Relaxed structures: LiBeIrCu

Films of LiBeIrCu with (110) faces were cut to different thicknesses. Each has the bulk's composition, and bare surfaces. The in-plane lattice was held at the bulk's, and all atoms relaxed.

The (110) surface of LiBeIrCu (F-43m), 3.9 Å film, relaxed in PBEsol (GPAW):
8
Lattice="5.5464 0 0 0 3.9219 0 0 0 14.9538" pbc="T T F"
Li 2.65 1.961 5.683
Cu 4.272 0 6.533
Be 0.136 1.961 6.557
Ir 1.261 0 6.862
Ir 4.034 1.961 8.092
Be 2.91 0 8.396
Cu 1.499 1.961 8.421
Li 5.424 0 9.271

The (110) surface of LiBeIrCu (F-43m), 5.9 Å film, relaxed in PBEsol (GPAW):
12
Lattice="5.5464 0 0 0 3.9219 0 0 0 16.9076" pbc="T T F"
Li 2.781 1.961 5.584
Ir 1.387 0 6.576
Cu 4.161 0 6.647
Be 0.069 1.961 6.686
Li 0.014 0 8.454
Be 2.673 0 8.454
Cu 1.462 1.961 8.454
Ir 4.015 1.961 8.454
Be 0.069 1.961 10.222
Ir 1.387 0 10.331
Cu 4.161 0 10.26
Li 2.781 1.961 11.323

The (110) surface of LiBeIrCu (F-43m), 7.8 Å film, relaxed in PBEsol (GPAW):
16
Lattice="5.5464 0 0 0 3.9219 0 0 0 18.8615" pbc="T T F"
Li 2.78 1.961 5.56
Cu 4.261 0 6.571
Be 0.168 1.961 6.58
Ir 1.46 0 6.674
Ir 3.989 1.961 8.218
Li 5.514 0 8.537
Cu 1.347 1.961 8.481
Be 2.666 0 8.603
Li 2.741 1.961 10.325
Be 5.44 1.961 10.259
Cu 4.121 0 10.38
Ir 1.216 0 10.644
Ir 4.233 1.961 12.187
Be 2.941 0 12.282
Cu 1.488 1.961 12.291
Li 0.007 0 13.301

The (110) surface of LiBeIrCu (F-43m), 9.8 Å film, relaxed in PBEsol (GPAW):
20
Lattice="5.5464 0 0 0 3.9219 0 0 0 20.8153" pbc="T T F"
Li 2.761 1.961 5.557
Ir 1.435 0 6.649
Cu 4.231 0 6.569
Be 0.151 1.961 6.598
Ir 4.027 1.961 8.266
Be 2.738 0 8.502
Li 5.494 0 8.504
Cu 1.379 1.961 8.491
Ir 1.368 0 10.408
Cu 4.132 0 10.408
Li 2.83 1.961 10.408
Be 5.474 1.961 10.408
Be 2.738 0 12.313
Li 5.494 0 12.311
Cu 1.379 1.961 12.324
Ir 4.027 1.961 12.55
Ir 1.435 0 14.167
Cu 4.231 0 14.246
Be 0.151 1.961 14.217
Li 2.761 1.961 15.258
